Relaxed structures: TiTaCr4

Biaxial strain was applied to TiTaCr4 in the (110) plane. Positive strain is tensile. The atoms and the rest of the lattice relaxed, so that the only stress is the imposed one.

TiTaCr4 (F-43m), relaxed in optB88-vdW (VASP):
{"group": "F-43m", "cell": {"a": 6.861}, "sites": [["Cr", "16e", 0.1251, 0.1251, 0.6251], ["Ta", "4c", 0.25, 0.25, 0.25], ["Ti", "4a", 0, 0, 0]]}

TiTaCr4 (F-43m), relaxed in SCAN+rVV10 (VASP):
{"group": "F-43m", "cell": {"a": 6.804}, "sites": [["Cr", "16e", 0.125, 0.125, 0.375], ["Ta", "4d", 0.25, 0.25, 0.75], ["Ti", "4a", 0, 0, 0]]}

TiTaCr4 (F-43m), relaxed in HSE03+SOC (our DFT code):
{"group": "F-43m", "cell": {"a": 6.82}, "sites": [["Cr", "16e", 0.1251, 0.1251, 0.6251], ["Ta", "4c", 0.25, 0.25, 0.25], ["Ti", "4a", 0, 0, 0]]}

TiTaCr4 (F-43m), -2% biaxial strain in the (110) plane, relaxed in r2SCAN (our DFT code):
{"group": "Imm2", "cell": {"a": 4.751, "b": 4.944, "c": 6.719}, "sites": [["Cr", "4c", 0.25, 0, 0.6253], ["Cr", "4d", 0, 0.2501, 0.375], ["Ta", "2b", 0, 0.5, 0.7499], ["Ti", "2a", 0, 0, 0.9996]]}

TiTaCr4 (F-43m), -2% biaxial strain in the (110) plane, relaxed in PBEsol (our DFT code):
{"group": "Imm2", "cell": {"a": 4.723, "b": 4.918, "c": 6.68}, "sites": [["Cr", "4c", 0.2499, 0, 0.6253], ["Cr", "4d", 0, 0.2501, 0.375], ["Ta", "2b", 0, 0.5, 0.7499], ["Ti", "2a", 0, 0, 0.9996]]}

TiTaCr4 (F-43m), -2% biaxial strain in the (110) plane, relaxed in r2SCAN+rVV10 (our DFT code):
{"group": "Imm2", "cell": {"a": 4.74, "b": 4.933, "c": 6.703}, "sites": [["Cr", "4c", 0.25, 0, 0.6253], ["Cr", "4d", 0, 0.2501, 0.375], ["Ta", "2b", 0, 0.5, 0.7499], ["Ti", "2a", 0, 0, 0.9996]]}

TiTaCr4 (F-43m), -2% biaxial strain in the (110) plane, relaxed in SCAN+rVV10 (VASP):
{"group": "Imm2", "cell": {"a": 4.715, "b": 4.915, "c": 6.668}, "sites": [["Cr", "4c", 0.2499, 0, 0.6252], ["Cr", "4d", 0, 0.2501, 0.375], ["Ta", "2b", 0, 0.5, 0.75], ["Ti", "2a", 0, 0, 0.9997]]}

TiTaCr4 (F-43m), -2% biaxial strain in the (110) plane, relaxed in HSE06 (our DFT code):
{"group": "Imm2", "cell": {"a": 4.723, "b": 4.916, "c": 6.679}, "sites": [["Cr", "4c", 0.25, 0.5, 0.1253], ["Cr", "4d", 0, 0.2502, 0.375], ["Ta", "2b", 0, 0.5, 0.75], ["Ti", "2a", 0, 0, 0.9993]]}

TiTaCr4 (F-43m), -2% biaxial strain in the (110) plane, relaxed in HSE03+SOC (our DFT code):
{"group": "Imm2", "cell": {"a": 4.726, "b": 4.922, "c": 6.683}, "sites": [["Cr", "4c", 0.25, 0, 0.3747], ["Cr", "4d", 0, 0.2501, 0.625], ["Ta", "2b", 0, 0.5, 0.25], ["Ti", "2a", 0, 0, 0.0007]]}

TiTaCr4 (F-43m), -1% biaxial strain in the (110) plane, relaxed in r2SCAN (our DFT code):
{"group": "Imm2", "cell": {"a": 4.799, "b": 4.895, "c": 6.787}, "sites": [["Cr", "4c", 0.25, 0.5, 0.8748], ["Cr", "4d", 0, 0.2501, 0.625], ["Ta", "2b", 0, 0.5, 0.25], ["Ti", "2a", 0, 0, 0.0003]]}

TiTaCr4 (F-43m), -1% biaxial strain in the (110) plane, relaxed in PBEsol (our DFT code):
{"group": "Imm2", "cell": {"a": 4.771, "b": 4.868, "c": 6.748}, "sites": [["Cr", "4c", 0.25, 0.5, 0.1252], ["Cr", "4d", 0, 0.2501, 0.375], ["Ta", "2b", 0, 0.5, 0.75], ["Ti", "2a", 0, 0, 0.9997]]}

TiTaCr4 (F-43m), -1% biaxial strain in the (110) plane, relaxed in SCAN+rVV10 (VASP):
{"group": "Imm2", "cell": {"a": 4.763, "b": 4.862, "c": 6.736}, "sites": [["Cr", "4c", 0.25, 0, 0.6251], ["Cr", "4d", 0, 0.2501, 0.375], ["Ta", "2b", 0, 0.5, 0.7501], ["Ti", "2a", 0, 0, 0.9997]]}

TiTaCr4 (F-43m), +1% biaxial strain in the (110) plane, relaxed in r2SCAN (our DFT code):
{"group": "Imm2", "cell": {"a": 4.802, "b": 4.896, "c": 6.924}, "sites": [["Cr", "4c", 0.2499, 0.5, 0.1251], ["Cr", "4d", 0, 0.2502, 0.375], ["Ta", "2b", 0, 0.5, 0.7502], ["Ti", "2a", 0, 0, 0.9996]]}

TiTaCr4 (F-43m), +1% biaxial strain in the (110) plane, relaxed in PBEsol (our DFT code):
{"group": "Imm2", "cell": {"a": 4.773, "b": 4.868, "c": 6.884}, "sites": [["Cr", "4c", 0.2499, 0.5, 0.1251], ["Cr", "4d", 0, 0.2502, 0.3751], ["Ta", "2b", 0, 0.5, 0.7501], ["Ti", "2a", 0, 0, 0.9996]]}

TiTaCr4 (F-43m), +1% biaxial strain in the (110) plane, relaxed in r2SCAN+rVV10 (our DFT code):
{"group": "Imm2", "cell": {"a": 4.791, "b": 4.885, "c": 6.908}, "sites": [["Cr", "4c", 0.2499, 0.5, 0.1251], ["Cr", "4d", 0, 0.2502, 0.375], ["Ta", "2b", 0, 0.5, 0.7501], ["Ti", "2a", 0, 0, 0.9996]]}

TiTaCr4 (F-43m), +1% biaxial strain in the (110) plane, relaxed in SCAN+rVV10 (VASP):
{"group": "Imm2", "cell": {"a": 4.762, "b": 4.859, "c": 6.872}, "sites": [["Cr", "4c", 0.25, 0.5, 0.8749], ["Cr", "4d", 0, 0.2501, 0.6249], ["Ta", "2b", 0, 0.5, 0.2497], ["Ti", "2a", 0, 0, 0.0005]]}

TiTaCr4 (F-43m), +1% biaxial strain in the (110) plane, relaxed in HSE06 (our DFT code):
{"group": "Imm2", "cell": {"a": 4.769, "b": 4.868, "c": 6.884}, "sites": [["Cr", "4c", 0.2499, 0.5, 0.1251], ["Cr", "4d", 0, 0.2502, 0.3751], ["Ta", "2b", 0, 0.5, 0.7503], ["Ti", "2a", 0, 0, 0.9994]]}

TiTaCr4 (F-43m), +1% biaxial strain in the (110) plane, relaxed in HSE03+SOC (our DFT code):
{"group": "Imm2", "cell": {"a": 4.772, "b": 4.87, "c": 6.888}, "sites": [["Cr", "4c", 0.2499, 0.5, 0.1251], ["Cr", "4d", 0, 0.2502, 0.3751], ["Ta", "2b", 0, 0.5, 0.7503], ["Ti", "2a", 0, 0, 0.9994]]}

TiTaCr4 (F-43m), +2% biaxial strain in the (110) plane, relaxed in r2SCAN (our DFT code):
{"group": "Imm2", "cell": {"a": 4.758, "b": 4.945, "c": 6.993}, "sites": [["Cr", "4c", 0.2499, 0.5, 0.1251], ["Cr", "4d", 0, 0.2503, 0.3751], ["Ta", "2b", 0, 0.5, 0.7504], ["Ti", "2a", 0, 0, 0.9991]]}

TiTaCr4 (F-43m), +2% biaxial strain in the (110) plane, relaxed in PBEsol (our DFT code):
{"group": "Imm2", "cell": {"a": 4.728, "b": 4.916, "c": 6.952}, "sites": [["Cr", "4c", 0.2499, 0.5, 0.1251], ["Cr", "4d", 0, 0.2503, 0.3752], ["Ta", "2b", 0, 0.5, 0.7503], ["Ti", "2a", 0, 0, 0.9991]]}

TiTaCr4 (F-43m), +2% biaxial strain in the (110) plane, relaxed in optB88-vdW (VASP):
{"group": "Imm2", "cell": {"a": 4.749, "b": 4.949, "c": 6.998}, "sites": [["Cr", "4c", 0.2499, 0.5, 0.8749], ["Cr", "4d", 0, 0.2503, 0.6248], ["Ta", "2b", 0, 0.5, 0.2496], ["Ti", "2a", 0, 0, 0.001]]}

TiTaCr4 (F-43m), +2% biaxial strain in the (110) plane, relaxed in r2SCAN+rVV10 (our DFT code):
{"group": "Imm2", "cell": {"a": 4.747, "b": 4.933, "c": 6.976}, "sites": [["Cr", "4c", 0.2499, 0.5, 0.8749], ["Cr", "4d", 0, 0.2503, 0.6249], ["Ta", "2b", 0, 0.5, 0.2496], ["Ti", "2a", 0, 0, 0.0009]]}

TiTaCr4 (F-43m), +2% biaxial strain in the (110) plane, relaxed in SCAN+rVV10 (VASP):
{"group": "Imm2", "cell": {"a": 4.713, "b": 4.907, "c": 6.94}, "sites": [["Cr", "4c", 0.25, 0, 0.6251], ["Cr", "4d", 0, 0.2501, 0.3751], ["Ta", "2b", 0, 0.5, 0.7507], ["Ti", "2a", 0, 0, 0.999]]}

TiTaCr4 (F-43m), +2% biaxial strain in the (110) plane, relaxed in HSE06 (our DFT code):
{"group": "Imm2", "cell": {"a": 4.722, "b": 4.916, "c": 6.952}, "sites": [["Cr", "4c", 0.2499, 0.5, 0.1251], ["Cr", "4d", 0, 0.2503, 0.3752], ["Ta", "2b", 0, 0.5, 0.7508], ["Ti", "2a", 0, 0, 0.9986]]}

TiTaCr4 (F-43m), +2% biaxial strain in the (110) plane, relaxed in HSE03+SOC (our DFT code):
{"group": "Imm2", "cell": {"a": 4.724, "b": 4.919, "c": 6.956}, "sites": [["Cr", "4c", 0.25, 0.5, 0.1251], ["Cr", "4d", 0, 0.2503, 0.3752], ["Ta", "2b", 0, 0.5, 0.7508], ["Ti", "2a", 0, 0, 0.9986]]}

TiTaCr4 (F-43m), +2% biaxial strain in the (110) plane, relaxed in LDA (SIESTA):
{"group": "Imm2", "cell": {"a": 4.684, "b": 4.878, "c": 6.898}, "sites": [["Cr", "4c", 0.2499, 0.5, 0.1251], ["Cr", "4d", 0, 0.2503, 0.3752], ["Ta", "2b", 0, 0.5, 0.7503], ["Ti", "2a", 0, 0, 0.9991]]}

TiTaCr4 (F-43m), +2% biaxial strain in the (110) plane, other dimensions held, relaxed in r2SCAN (our DFT code):
{"group": "Imm2", "cell": {"a": 4.848, "b": 4.945, "c": 6.993}, "sites": [["Cr", "4c", 0.2499, 0.5, 0.1251], ["Cr", "4d", 0, 0.2502, 0.375], ["Ta", "2b", 0, 0.5, 0.7502], ["Ti", "2a", 0, 0, 0.9995]]}

TiTaCr4 (F-43m), +2% biaxial strain in the (110) plane, other dimensions held, relaxed in PBEsol (our DFT code):
{"group": "Imm2", "cell": {"a": 4.82, "b": 4.916, "c": 6.952}, "sites": [["Cr", "4c", 0.2499, 0.5, 0.1251], ["Cr", "4d", 0, 0.2502, 0.3751], ["Ta", "2b", 0, 0.5, 0.7502], ["Ti", "2a", 0, 0, 0.9996]]}

TiTaCr4 (F-43m), +2% biaxial strain in the (110) plane, other dimensions held, relaxed in r2SCAN+rVV10 (our DFT code):
{"group": "Imm2", "cell": {"a": 4.836, "b": 4.933, "c": 6.976}, "sites": [["Cr", "4c", 0.2499, 0.5, 0.8749], ["Cr", "4d", 0, 0.2502, 0.625], ["Ta", "2b", 0, 0.5, 0.2498], ["Ti", "2a", 0, 0, 0.0004]]}

TiTaCr4 (F-43m), +2% biaxial strain in the (110) plane, other dimensions held, relaxed in SCAN+rVV10 (VASP):
{"group": "Imm2", "cell": {"a": 4.811, "b": 4.907, "c": 6.94}, "sites": [["Cr", "4c", 0.25, 0, 0.625], ["Cr", "4d", 0, 0.25, 0.375], ["Ta", "2b", 0, 0.5, 0.7504], ["Ti", "2a", 0, 0, 0.9995]]}

TiTaCr4 (F-43m), +2% biaxial strain in the (110) plane, other dimensions held, relaxed in HSE06 (our DFT code):
{"group": "Imm2", "cell": {"a": 4.819, "b": 4.916, "c": 6.952}, "sites": [["Cr", "4c", 0.2499, 0.5, 0.1251], ["Cr", "4d", 0, 0.2502, 0.3751], ["Ta", "2b", 0, 0.5, 0.7504], ["Ti", "2a", 0, 0, 0.9993]]}

TiTaCr4 (F-43m), +2% biaxial strain in the (110) plane, other dimensions held, relaxed in HSE03+SOC (our DFT code):
{"group": "Imm2", "cell": {"a": 4.822, "b": 4.919, "c": 6.956}, "sites": [["Cr", "4c", 0.25, 0.5, 0.1251], ["Cr", "4d", 0, 0.2501, 0.3751], ["Ta", "2b", 0, 0.5, 0.7503], ["Ti", "2a", 0, 0, 0.9994]]}
